Relaxed structures: KHg2

Films of KHg2 with (110) faces were cut to different thicknesses. Each has the bulk's composition, and bare surfaces. The in-plane lattice was held at the bulk's, and all atoms relaxed.

KHg2 (Imma), relaxed in PBE (VASP):
{"group": "Imma", "cell": {"a": 5.371, "b": 8.168, "c": 9.422}, "sites": [["Hg", "8h", 0, 0.0516, 0.6637], ["K", "4e", 0, 0.25, 0.0464]]}

The (110) surface of KHg2 (Imma), 4.5 Å film, relaxed in PBE (VASP):
6
Lattice="6.7882 -0.0039 0 -0.2501 6.7836 0 0 0 17.0236" pbc="T T F"
Hg 2.16 2.616 6.614
K 5.378 0.857 7.161
Hg -0.06 4.378 8.214
Hg 1.935 0.357 8.809
K 3.285 3.874 9.862
Hg 6.503 2.115 10.41

The (110) surface of KHg2 (Imma), 6.7 Å film, relaxed in PBE (VASP):
9
Lattice="6.7882 -0.0039 0 -0.2501 6.7836 0 0 0 19.267" pbc="T T F"
Hg 1.979 2.513 6.584
K 5.356 0.771 7.334
Hg -0.031 4.455 8.22
Hg 1.896 0.261 8.823
K 3.413 3.871 9.634
Hg 6.648 2.22 10.444
Hg 4.121 0.45 11.047
K 0.244 5.701 11.933
Hg 2.108 2.389 12.683

The (110) surface of KHg2 (Imma), 9.0 Å film, relaxed in PBE (VASP):
12
Lattice="6.7882 -0.0039 0 -0.2501 6.7836 0 0 0 21.5105" pbc="T T F"
Hg 2.069 2.686 6.593
K 5.403 0.778 7.428
Hg -0.021 4.434 8.241
Hg 1.958 0.348 8.781
K 3.475 3.848 9.737
Hg -0.076 2.202 10.474
Hg 4.075 0.484 11.036
K 0.274 5.621 11.773
Hg 2.042 2.337 12.729
Hg 3.77 5.035 13.27
K 5.384 1.904 14.083
Hg 1.93 -0.001 14.918

The (110) surface of KHg2 (Imma), 11.2 Å film, relaxed in PBE (VASP):
15
Lattice="6.7882 -0.0039 0 -0.2501 6.7836 0 0 0 23.7539" pbc="T T F"
Hg 2.264 2.538 6.617
K 5.413 0.652 7.424
Hg 0.05 4.293 8.146
Hg 1.937 0.211 8.777
K 3.529 3.785 9.782
Hg -0.053 2.136 10.445
Hg 4.058 0.41 11.043
K 0.302 5.562 11.877
Hg 2.056 2.342 12.711
Hg 3.68 5.079 13.309
K 5.448 1.935 13.972
Hg 1.934 0.214 14.977
Hg 5.831 5.26 15.608
K 2.248 3.704 16.33
Hg 4.247 0.625 17.137
